Fe4Mn8In3Ga (Pm-3m)

Fe4Mn8In3Ga was modelled from FeCo2Ga (Fm-3m) by replacing 75% of the Ga by In in an ordered pattern, then replacing Co by Mn.

Structure relaxed by PBEsol in the program Quantum ESPRESSO. Also run on that structure: r2SCAN-L (VASP). Relaxed separately: the machine-learned potential MACE-MPA-0 and r2SCAN (VASP).

Computing times, on virtual CPUs of a shared AMD EPYC server
Method | k-points | One run
PBEsol (Quantum ESPRESSO) | 5×5×5 | 5.5 min on 8 CPUs
r2SCAN (VASP) | 5×5×5 | not given
r2SCAN-L (VASP) | 5×5×5 | not given
MACE-MPA-0 | n/a | under 1 s on 1 CPU
PBEsol+DMFT (w2dynamics) | 6×6×6 | not given
One run is the wall time to compute the 16-atom cell from scratch, at fixed geometry with those k-points, plus any analysis of its bands, orbitals and charges, which differs between methods. DMFT's k-points and times are for primitive cells, which can have fewer atoms, and one run covers its bands and all the iterations of its loop.

The formation energy's elemental references include antiferromagnetic fcc Mn. r2SCAN-L is an orbital-free form of r2SCAN, which takes the density's Laplacian in place of the kinetic energy density. The density of states is a broadened average over interpolated bands, and can be 20% or more from the value at the Fermi level itself. The spins were started parallel, and another order may lie lower.

data_Fe4Mn8In3Ga
_symmetry_space_group_name_H-M 'Pm-3m'
_symmetry_Int_Tables_number 221
_cell_length_a 5.971
_cell_length_b 5.971
_cell_length_c 5.971
_cell_angle_alpha 90
_cell_angle_beta 90
_cell_angle_gamma 90
loop_
_atom_site_label
_atom_site_fract_x
_atom_site_fract_y
_atom_site_fract_z
Fe1 0 0 0.5
Fe2 0.5 0.5 0.5
Mn1 0.2416 0.2416 0.2416
In1 0 0.5 0.5
Ga1 0 0 0

Formation energy (eV/atom): PBEsol gives 0.201, MACE-MPA-0 gives 0.148, r2SCAN gives 0.040
Spin moment per atom (μB): PBEsol gives 1.90, r2SCAN gives 2.35, r2SCAN-L gives 1.96
Volume per atom (Å³): PBEsol gives 13.31, MACE-MPA-0 gives 14.19, r2SCAN gives 14.73
Bulk modulus (GPa): MACE-MPA-0 gives 111
Density of states within 0.4 eV of E_F (states/eV per atom): PBEsol gives 0.97, r2SCAN gives 0.87, r2SCAN-L gives 0.79

It has no band gap in PBEsol, and the states at the Fermi level are mainly Mn d and Fe d. Dynamical mean-field theory (PBEsol+DMFT in w2dynamics; U = 6.6 eV and J = 0.82 eV on Fe d; U = 6 eV and J = 0.76 eV on Mn d) describes the paramagnet at 600 K. Such results depend on U and J. The paramagnet is a bad metal, in which d electrons of Fe and Mn scatter too strongly to form quasiparticles, so it has no mass enhancement. It has unscreened d moments of up to 2.8 μB.

At 0 K, MACE-MPA-0 finds no imaginary vibration at the zone centre. In PBEsol it is unstable against its elements.